Relaxed structures: Nb2InC

In Nb2InC, every Nb atom was replaced by Zr or Mo. Each began in the structure of Nb2InC, and the atoms and the lattice relaxed within its symmetry.

Nb2InC (R3m), relaxed in r2SCAN (our DFT code):
{"group": "R3m", "cell": {"a": 3.166, "c": 21.826}, "sites": [["C", "3a", 0, 0, 0.3883], ["In", "3a", 0, 0, 0.5556], ["Nb", "3a", 0, 0, 0.777], ["Nb", "3a", 0, 0, 0.9999]]}

Nb2InC (R3m), relaxed in PBEsol (our DFT code):
{"group": "R3m", "cell": {"a": 3.145, "c": 21.633}, "sites": [["C", "3a", 0, 0, 0.6116], ["In", "3a", 0, 0, 0.4444], ["Nb", "3a", 0, 0, 0.0001], ["Nb", "3a", 0, 0, 0.223]]}

Nb2InC (R3m), relaxed in BEEF-vdW (VASP):
{"group": "R3m", "cell": {"a": 3.178, "c": 21.943}, "sites": [["C", "3a", 0, 0, 0.3884], ["In", "3a", 0, 0, 0.5556], ["Nb", "3a", 0, 0, 0.0003], ["Nb", "3a", 0, 0, 0.7765]]}

Nb2InC (R3m), relaxed in AM05 (VASP):
{"group": "R3m", "cell": {"a": 3.139, "c": 21.626}, "sites": [["C", "3a", 0, 0, 0.3885], ["In", "3a", 0, 0, 0.5556], ["Nb", "3a", 0, 0, 0], ["Nb", "3a", 0, 0, 0.7769]]}

Nb2InC (R3m), relaxed in r2SCAN+SOC (our DFT code):
{"group": "R3m", "cell": {"a": 3.165, "c": 21.822}, "sites": [["C", "3a", 0, 0, 0.6116], ["In", "3a", 0, 0, 0.4444], ["Nb", "3a", 0, 0, 0.0001], ["Nb", "3a", 0, 0, 0.223]]}

Nb2InC (R3m), relaxed in HSE06 (our DFT code):
{"group": "R3m", "cell": {"a": 3.144, "c": 21.788}, "sites": [["C", "3a", 0, 0, 0.3885], ["In", "3a", 0, 0, 0.5557], ["Nb", "3a", 0, 0, 0.777], ["Nb", "3a", 0, 0, 0.9998]]}

Zr2InC (R3m), relaxed in PBEsol (our DFT code):
{"group": "R3m", "cell": {"a": 3.321, "c": 22.5}, "sites": [["C", "3a", 0, 0, 0.6121], ["In", "3a", 0, 0, 0.4445], ["Zr", "3a", 0, 0, 0.223], ["Zr", "3a", 0, 0, 0.9994]]}

Zr2InC (R3m), relaxed in BEEF-vdW (VASP):
{"group": "R3m", "cell": {"a": 3.36, "c": 22.836}, "sites": [["C", "3a", 0, 0, 0.6122], ["In", "3a", 0, 0, 0.4445], ["Zr", "3a", 0, 0, 0.2234], ["Zr", "3a", 0, 0, 0.9989]]}

Zr2InC (R3m), relaxed in AM05 (VASP):
{"group": "R3m", "cell": {"a": 3.318, "c": 22.527}, "sites": [["C", "3a", 0, 0, 0.3879], ["In", "3a", 0, 0, 0.5554], ["Zr", "3a", 0, 0, 0.0007], ["Zr", "3a", 0, 0, 0.7769]]}

Zr2InC (R3m), relaxed in r2SCAN+SOC (our DFT code):
{"group": "R3m", "cell": {"a": 3.353, "c": 22.682}, "sites": [["C", "3a", 0, 0, 0.6123], ["In", "3a", 0, 0, 0.4445], ["Zr", "3a", 0, 0, 0.223], ["Zr", "3a", 0, 0, 0.9992]]}

Zr2InC (R3m), relaxed in HSE06 (our DFT code):
{"group": "R3m", "cell": {"a": 3.34, "c": 22.661}, "sites": [["C", "3a", 0, 0, 0.6122], ["In", "3a", 0, 0, 0.4446], ["Zr", "3a", 0, 0, 0.2233], ["Zr", "3a", 0, 0, 0.9989]]}

Mo2InC (R3m), relaxed in BEEF-vdW (VASP):
{"group": "R3m", "cell": {"a": 3.114, "c": 21.23}, "sites": [["C", "3a", 0, 0, 0.6114], ["In", "3a", 0, 0, 0.4444], ["Mo", "3a", 0, 0, 0.2246], ["Mo", "3a", 0, 0, 0.9986]]}

Mo2InC (R3m), relaxed in AM05 (VASP):
{"group": "R3m", "cell": {"a": 3.069, "c": 20.919}, "sites": [["C", "3a", 0, 0, 0.6114], ["In", "3a", 0, 0, 0.4445], ["Mo", "3a", 0, 0, 0.2241], ["Mo", "3a", 0, 0, 0.9991]]}

Mo2InC (R3m), relaxed in r2SCAN+SOC (our DFT code):
{"group": "R3m", "cell": {"a": 3.093, "c": 21.054}, "sites": [["C", "3a", 0, 0, 0.6115], ["In", "3a", 0, 0, 0.4444], ["Mo", "3a", 0, 0, 0.2241], ["Mo", "3a", 0, 0, 0.9992]]}

Mo2InC (R3m), relaxed in HSE06 (our DFT code):
{"group": "R3m", "cell": {"a": 3.075, "c": 20.959}, "sites": [["C", "3a", 0, 0, 0.6114], ["In", "3a", 0, 0, 0.4443], ["Mo", "3a", 0, 0, 0.2244], ["Mo", "3a", 0, 0, 0.999]]}

Zr2InC (R3m), held on the lattice of Nb2InC, relaxed in r2SCAN (our DFT code):
{"group": "R3m", "cell": {"a": 3.166, "c": 21.826}, "sites": [["C", "3a", 0, 0, 0.3881], ["In", "3a", 0, 0, 0.5554], ["Zr", "3a", 0, 0, 0.7793], ["Zr", "3a", 0, 0, 0.9982]]}

Zr2InC (R3m), held on the lattice of Nb2InC, relaxed in PBEsol (our DFT code):
{"group": "R3m", "cell": {"a": 3.145, "c": 21.633}, "sites": [["C", "3a", 0, 0, 0.6118], ["In", "3a", 0, 0, 0.4446], ["Zr", "3a", 0, 0, 0.002], ["Zr", "3a", 0, 0, 0.2206]]}

Zr2InC (R3m), held on the lattice of Nb2InC, relaxed in BEEF-vdW (VASP):
{"group": "R3m", "cell": {"a": 3.179, "c": 21.941}, "sites": [["C", "3a", 0, 0, 0.6119], ["In", "3a", 0, 0, 0.4446], ["Zr", "3a", 0, 0, 0.0016], ["Zr", "3a", 0, 0, 0.221]]}

Zr2InC (R3m), held on the lattice of Nb2InC, relaxed in AM05 (VASP):
{"group": "R3m", "cell": {"a": 3.139, "c": 21.625}, "sites": [["C", "3a", 0, 0, 0.3882], ["In", "3a", 0, 0, 0.5554], ["Zr", "3a", 0, 0, 0.7794], ["Zr", "3a", 0, 0, 0.998]]}

Zr2InC (R3m), held on the lattice of Nb2InC, relaxed in r2SCAN+SOC (our DFT code):
{"group": "R3m", "cell": {"a": 3.165, "c": 21.822}, "sites": [["C", "3a", 0, 0, 0.6119], ["In", "3a", 0, 0, 0.4446], ["Zr", "3a", 0, 0, 0.0019], ["Zr", "3a", 0, 0, 0.2207]]}

Zr2InC (R3m), held on the lattice of Nb2InC, relaxed in HSE06 (our DFT code):
{"group": "R3m", "cell": {"a": 3.144, "c": 21.789}, "sites": [["C", "3a", 0, 0, 0.6119], ["In", "3a", 0, 0, 0.4446], ["Zr", "3a", 0, 0, 0.0016], ["Zr", "3a", 0, 0, 0.2209]]}
